Monoclinic Ag3Rh3Ni6Al4 from first principles

This crystal was built from Rh3Co3Al2 (Pm; itself made from Co3Al by substitution) by replacing 50% of the Rh by Ag in an ordered pattern, then replacing Co by Ni.

The geometry is from PBEsol (420 eV cutoff) under symmetry constraints. Single-point runs followed with the hybrid HSE06. Values from the machine-learned potential MACE-MPA-0 follow a separate relaxation.

Computing times, on virtual CPUs of a shared AMD EPYC server
Method | k-points | One run
PBEsol | 6×6×6 | 2.8 min on 1 CPU
r2SCAN | 6×6×6 | 79 s on 2 CPUs
HSE06 | 6×6×6 | 2.3 min on 12 CPUs
MACE-MPA-0 | n/a | under 1 s on 1 CPU
One run is the wall time to compute the 16-atom cell from scratch, at fixed geometry with those k-points, plus any analysis of its bands, orbitals and charges, which differs between methods.

The properties listed below are for a state with no moment on Ni. HSE06 tends to make a metal's bands too wide and its moments too large, so a GGA is often nearer to measurement. The density of states is a broadened average over interpolated bands, and can be 20% or more from the value at the Fermi level itself.

The crystal is monoclinic, Cm (No. 8), with a = 10.307 Å, b = 7.705 Å, c = 6.984 Å, β = 131.9°. Its sites are Al 2a (0.1089, 0, 0.365), 2a (0.5930, 0, 0.334), 4b (0.4197, 0.244, 0.679); Ni 2a (0.1335, 0, 0.874), 2a (0.6310, 0, 0.884), 4b (0.3506, 0.247, 0.097), 4b (0.1274, 1/4, 0.153); Ag 2a (0.8643, 0, 0.374), 2a (0.3620, 0, 0.370), 2a (0.8817, 0, 0.878); Rh 2a (0.3721, 0, 0.865), 4b (0.1290, 0.254, 0.599).

Formation energy (eV/atom): PBEsol gives −0.268, MACE-MPA-0 gives −0.259
Volume per atom (Å³): PBEsol gives 12.90, MACE-MPA-0 gives 13.44
Bulk modulus (GPa): MACE-MPA-0 gives 151
Density of states within 0.4 eV of E_F (states/eV per atom): PBEsol gives 0.90, HSE06 gives 0.47

It has no band gap in PBEsol, and the states at the Fermi level are mainly Ni d and Rh d. It has none in HSE06 either.

At 0 K, PBEsol finds no imaginary vibration at the zone centre.